Relaxed structures: CoCu8

In CoCu8, a fraction x of the Co atoms was replaced by Ru. Every composition used one cell of 18 atoms with 2 of these sites, and the atoms and the lattice relaxed.

CoCu8 (Immm), spin-polarized, relaxed in PBEsol:
{"group": "Immm", "cell": {"a": 3.569, "b": 7.513, "c": 7.517}, "sites": [["Co", "2a", 0, 0, 0], ["Cu", "4g", 0, 0.332, 0], ["Cu", "4i", 0, 0, 0.3321], ["Cu", "8l", 0, 0.3344, 0.3344]]}

CoRuCu16 (C2/m), spin-polarized, relaxed in HSE06 (doubtful):
{"group": "C2/m", "cell": {"a": 8.549, "b": 7.753, "c": 7.325, "beta": 115.35}, "sites": [["Co", "2c", 0, 0, 0.5], ["Cu", "4g", 0, 0.3349, 0], ["Cu", "4h", 0, 0.3337, 0.5], ["Cu", "4i", 0.1648, 0.5, 0.8323], ["Cu", "4i", 0.1664, 0.5, 0.3332], ["Cu", "8j", 0.1676, 0.1677, 0.3352], ["Cu", "8j", 0.1682, 0.1679, 0.8326], ["Ru", "2a", 0, 0, 0]]}

RuCu8 (C2/m), relaxed in PBEsol:
{"group": "C2/m", "cell": {"a": 8.428, "b": 7.627, "c": 3.6, "beta": 115.26}, "sites": [["Cu", "4g", 0, 0.3354, 0], ["Cu", "4i", 0.1646, 0.5, 0.6647], ["Cu", "8j", 0.1691, 0.1692, 0.6691], ["Ru", "2a", 0, 0, 0]]}

RuCu8 (C2/m), relaxed in HSE06 (doubtful: a missing or small moment may come from starting with too little spin, or none):
{"group": "C2/m", "cell": {"a": 8.529, "b": 7.681, "c": 3.713, "beta": 115.72}, "sites": [["Cu", "4g", 0, 0.3345, 0], ["Cu", "4i", 0.1655, 0.5, 0.6657], ["Cu", "8j", 0.168, 0.168, 0.6679], ["Ru", "2a", 0, 0, 0]]}
